Relaxed structures: Si

Films of Si with (11-20) faces were cut to different thicknesses. Hydrogen caps every broken bond. The in-plane lattice was held at the bulk's, and all atoms relaxed.

The (11-20) surface of Si (R-3), 7.1 Å film, hydrogen-capped, relaxed in PBE (GPAW):
20
Lattice="5.6636 0 0 -1.8879 5.4613 0 0 0 21.3516" pbc="T T F"
H 5.144 0.654 6.163
H 1.784 0.225 6.833
H 3.067 2.65 6.935
Si 0.437 0.657 7.323
H 0.814 3.906 7.663
Si 0.257 2.714 8.385
Si 3.552 2.745 8.354
Si 3.326 4.941 9.16
Si 3.323 0.841 9.729
Si -0.466 5.185 10.627
Si 0.466 3.007 10.725
Si 4.229 1.89 11.622
Si 2.338 3.251 12.191
Si 1.631 0.017 12.967
Si 2.112 5.447 12.997
H -0.814 4.286 13.689
Si 1.451 2.074 14.028
H 4.485 0.081 14.417
H 0.104 2.505 14.519
H 2.407 2.077 15.189

The (11-20) surface of Si (R-3), 11.8 Å film, hydrogen-capped, relaxed in PBE (GPAW):
28
Lattice="5.6636 0 0 -1.8879 5.4613 0 0 0 26.0742" pbc="T T F"
H 5.112 0.625 6.167
H 1.764 0.224 6.808
H 3.036 2.635 6.96
Si 0.42 0.648 7.315
H 0.796 3.905 7.611
Si 0.246 2.72 8.348
Si 3.543 2.741 8.372
Si 3.332 4.94 9.173
Si 3.336 0.843 9.766
Si -0.459 5.17 10.648
Si 0.496 3.006 10.683
Si 4.279 1.895 11.649
Si 2.384 3.278 12.12
Si 1.62 0.005 13.009
Si 2.156 5.456 13.065
Si 1.391 2.183 13.954
Si -0.503 3.566 14.426
Si 4.235 0.291 15.426
Si 3.28 2.456 15.391
Si 0.44 4.618 16.308
Si 0.444 0.521 16.901
Si 0.233 2.72 17.703
Si 3.53 2.742 17.726
H 2.98 1.556 18.463
Si 3.356 4.813 18.759
H 0.74 2.827 19.114
H 2.012 5.237 19.266
H -1.336 4.837 19.908

The (11-20) surface of Si (R-3), 16.5 Å film, hydrogen-capped, relaxed in PBE (GPAW):
36
Lattice="5.6636 0 0 -1.8879 5.4613 0 0 0 30.7967" pbc="T T F"
H 5.111 0.62 6.167
H 1.764 0.224 6.807
H 3.036 2.64 6.954
Si 0.42 0.647 7.314
H 0.796 3.904 7.601
Si 0.245 2.721 8.342
Si 3.542 2.742 8.366
Si 3.332 4.94 9.173
Si 3.333 0.842 9.757
Si 0.499 3.007 10.676
Si -0.459 5.17 10.651
Si 4.28 1.898 11.635
Si 2.384 3.273 12.119
Si 1.623 0.001 13.016
Si 2.157 5.458 13.044
Si 1.398 2.18 13.962
Si -0.486 3.571 14.457
Si 4.262 0.29 15.395
Si 3.289 2.441 15.401
Si 0.486 4.621 16.339
Si 0.49 0.551 16.835
Si 0.265 2.729 17.78
Si 3.506 2.734 17.753
Si 3.279 4.919 18.678
Si 3.271 0.833 19.162
Si 0.459 3.022 20.146
Si -0.499 5.185 20.121
Si 4.218 1.889 21.04
Si 2.332 3.252 21.624
Si 2.121 5.45 22.431
Si 1.643 0.01 22.455
H -0.796 4.288 23.196
Si 1.468 2.084 23.483
H 4.516 0.09 23.843
H 0.124 2.507 23.99
H 2.44 2.111 24.63
